Relaxed structures: BiSb3SeTe5

Biaxial strain was applied to BiSb3SeTe5 in the (001) plane. Positive strain is tensile. Indices refer to the conventional cell of the ordered crystal (Imm2). The atoms and the rest of the lattice relaxed, so that the only stress is the imposed one.

BiSb3SeTe5 (Imm2), -0.75% biaxial strain in the (001) plane, relaxed in PBEsol (VASP):
{"group": "Imm2", "cell": {"a": 4.334, "b": 6.2, "c": 22.315}, "sites": [["Bi", "2b", 0, 0.5, 0.9004], ["Sb", "2b", 0, 0.5, 0.1018], ["Sb", "2b", 0, 0.5, 0.3063], ["Sb", "2b", 0, 0.5, 0.6913], ["Se", "2b", 0, 0.5, 0.5004], ["Te", "2a", 0, 0, 0.098], ["Te", "2a", 0, 0, 0.299], ["Te", "2a", 0, 0, 0.5032], ["Te", "2a", 0, 0, 0.6991], ["Te", "2a", 0, 0, 0.9006]]}

BiSb3SeTe5 (Imm2), +0.75% biaxial strain in the (001) plane, relaxed in PBEsol (VASP):
{"group": "Imm2", "cell": {"a": 4.399, "b": 6.294, "c": 21.968}, "sites": [["Bi", "2b", 0, 0.5, 0.9002], ["Sb", "2b", 0, 0.5, 0.1021], ["Sb", "2b", 0, 0.5, 0.307], ["Sb", "2b", 0, 0.5, 0.6906], ["Se", "2b", 0, 0.5, 0.5003], ["Te", "2a", 0, 0, 0.0979], ["Te", "2a", 0, 0, 0.2994], ["Te", "2a", 0, 0, 0.503], ["Te", "2a", 0, 0, 0.6986], ["Te", "2a", 0, 0, 0.9009]]}

BiSb3SeTe5 (Imm2), +1.5% biaxial strain in the (001) plane, relaxed in PBEsol (VASP):
{"group": "Imm2", "cell": {"a": 4.432, "b": 6.341, "c": 21.787}, "sites": [["Bi", "2b", 0, 0.5, 0.9001], ["Sb", "2b", 0, 0.5, 0.1022], ["Sb", "2b", 0, 0.5, 0.3072], ["Sb", "2b", 0, 0.5, 0.6904], ["Se", "2b", 0, 0.5, 0.5003], ["Te", "2a", 0, 0, 0.0978], ["Te", "2a", 0, 0, 0.2995], ["Te", "2a", 0, 0, 0.503], ["Te", "2a", 0, 0, 0.6984], ["Te", "2a", 0, 0, 0.9011]]}

BiSb3SeTe5 (Imm2), +1.5% biaxial strain in the (001) plane, other dimensions held, relaxed in PBEsol (VASP):
{"group": "Imm2", "cell": {"a": 4.432, "b": 6.341, "c": 22.129}, "sites": [["Bi", "2b", 0, 0.5, 0.9002], ["Sb", "2b", 0, 0.5, 0.1019], ["Sb", "2b", 0, 0.5, 0.3074], ["Sb", "2b", 0, 0.5, 0.6902], ["Se", "2b", 0, 0.5, 0.5004], ["Te", "2a", 0, 0, 0.0982], ["Te", "2a", 0, 0, 0.3003], ["Te", "2a", 0, 0, 0.5031], ["Te", "2a", 0, 0, 0.6978], ["Te", "2a", 0, 0, 0.9004]]}
